Relaxed structures: PtAs

In PtAs, every Pt atom was replaced by Cu, Ag or Au. Each began in the structure of PtAs, and the atoms and the lattice relaxed within its symmetry.

PtAs (P-3m1), relaxed in rMS-RPBEl (VASP):
{"group": "P-3m1", "cell": {"a": 3.843, "c": 6.034}, "sites": [["As", "2c", 0, 0, 0.2896], ["Pt", "2d", "1/3", "2/3", 0.1332]]}

CuAs (P-3m1), unstable to distortion according to a learned potential, relaxed in r2SCAN (our DFT code):
{"group": "P-3m1", "cell": {"a": 3.832, "c": 5.541}, "sites": [["As", "2c", 0, 0, 0.2819], ["Cu", "2d", "1/3", "2/3", 0.1221]]}

CuAs (P-3m1), unstable to distortion according to a learned potential, relaxed in PBEsol (our DFT code):
{"group": "P-3m1", "cell": {"a": 3.806, "c": 5.516}, "sites": [["As", "2c", 0, 0, 0.2775], ["Cu", "2d", "1/3", "2/3", 0.1144]]}

CuAs (P-3m1), unstable to distortion according to a learned potential, relaxed in rMS-RPBEl (VASP):
{"group": "P-3m1", "cell": {"a": 3.831, "c": 5.537}, "sites": [["As", "2c", 0, 0, 0.2746], ["Cu", "2d", "1/3", "2/3", 0.1091]]}

AgAs (P-3m1), relaxed in r2SCAN (our DFT code):
{"group": "P-3m1", "cell": {"a": 4.225, "c": 5.723}, "sites": [["Ag", "2d", "1/3", "2/3", 0.1394], ["As", "2c", 0, 0, 0.2995]]}

AgAs (P-3m1), relaxed in PBEsol (our DFT code):
{"group": "P-3m1", "cell": {"a": 4.169, "c": 5.658}, "sites": [["Ag", "2d", "1/3", "2/3", 0.1346], ["As", "2c", 0, 0, 0.2931]]}

AgAs (P-3m1), relaxed in rMS-RPBEl (VASP):
{"group": "P-3m1", "cell": {"a": 4.218, "c": 5.691}, "sites": [["Ag", "2d", "1/3", "2/3", 0.1396], ["As", "2c", 0, 0, 0.2929]]}

AuAs (P-3m1), relaxed in r2SCAN (our DFT code):
{"group": "P-3m1", "cell": {"a": 4.098, "c": 5.935}, "sites": [["As", "2c", 0, 0, 0.2982], ["Au", "2d", "1/3", "2/3", 0.1415]]}

AuAs (P-3m1), relaxed in PBEsol (our DFT code):
{"group": "P-3m1", "cell": {"a": 4.064, "c": 5.912}, "sites": [["As", "2c", 0, 0, 0.2944], ["Au", "2d", "1/3", "2/3", 0.137]]}

AuAs (P-3m1), relaxed in rMS-RPBEl (VASP):
{"group": "P-3m1", "cell": {"a": 4.079, "c": 5.934}, "sites": [["As", "2c", 0, 0, 0.2927], ["Au", "2d", "1/3", "2/3", 0.1379]]}

AuAs (P-3m1), held on the lattice of PtAs, relaxed in r2SCAN (our DFT code):
{"group": "P-3m1", "cell": {"a": 3.837, "c": 6.085}, "sites": [["As", "2c", 0, 0, 0.3084], ["Au", "2d", "1/3", "2/3", 0.1351]]}

AuAs (P-3m1), held on the lattice of PtAs, relaxed in PBEsol (our DFT code):
{"group": "P-3m1", "cell": {"a": 3.834, "c": 6.02}, "sites": [["As", "2c", 0, 0, 0.3048], ["Au", "2d", "1/3", "2/3", 0.1339]]}

AuAs (P-3m1), held on the lattice of PtAs, relaxed in rMS-RPBEl (VASP):
{"group": "P-3m1", "cell": {"a": 3.844, "c": 6.033}, "sites": [["As", "2c", 0, 0, 0.3032], ["Au", "2d", "1/3", "2/3", 0.1342]]}
